Computed properties of Ca4AlGa3Si4H4 (P3m1)

This crystal was modelled from SrAlSiH (P3m1) by replacing 75% of the Al by Ga in an ordered pattern, then replacing Sr by Ca.

We optimised the atoms and lattice with plane-wave PBEsol, keeping the symmetry. We then ran the hybrid HSE06 on the result. For comparison we relaxed it with the machine-learned potential MACE-MPA-0.

Computing times, on virtual CPUs of a shared Intel Xeon (Granite Rapids) server
Method | k-points | One run
PBEsol | 7×5×5 | 44 s on 1 CPU
HSE06 | 4×3×3 | 4.2 min on 2 CPUs
MACE-MPA-0 | n/a | under 1 s on 1 CPU
One run is the wall time to compute the 16-atom cell from scratch, at fixed geometry with those k-points, plus any analysis of its bands, orbitals and charges, which differs between methods.

The crystal is trigonal (P3m1). Its primitive cell in POSCAR format:
Ca4AlGa3Si4H4
1.0
0 0 4.6091
8.1445 0 0
-4.0723 7.0534 0
H Al Ga Si Ca
4 1 3 4 4
Direct
0.0804 0.3333 0.1667
0.0767 0.3332 0.6666
0.0767 0.8334 0.1668
0.0767 0.8334 0.6666
0.4627 0.3333 0.1667
0.4559 0.3337 0.6668
0.4559 0.8332 0.1663
0.4559 0.8332 0.6668
0.5753 0.1656 0.3344
0.5753 0.1656 0.8312
0.5753 0.6688 0.3344
0.5758 0.6667 0.8333
0.012 0.9999 0
0.0136 0 0.5
0.012 0.5 0
0.012 0.5 0.5001

At 0 K, PBEsol finds no imaginary vibration at the zone centre.

Property | Method and value
Band gap (eV) | PBEsol gives 0.00, HSE06 gives 0.57
Formation energy (eV/atom) | PBEsol gives −0.428, MACE-MPA-0 gives −0.419
Volume per atom (Å³) | PBEsol gives 16.55, MACE-MPA-0 gives 16.97
Bulk modulus (GPa) | MACE-MPA-0 gives 60
Highest TO phonon at Γ (cm⁻¹) | PBEsol gives 1224, MACE-MPA-0 gives 1206

It has no band gap in PBEsol.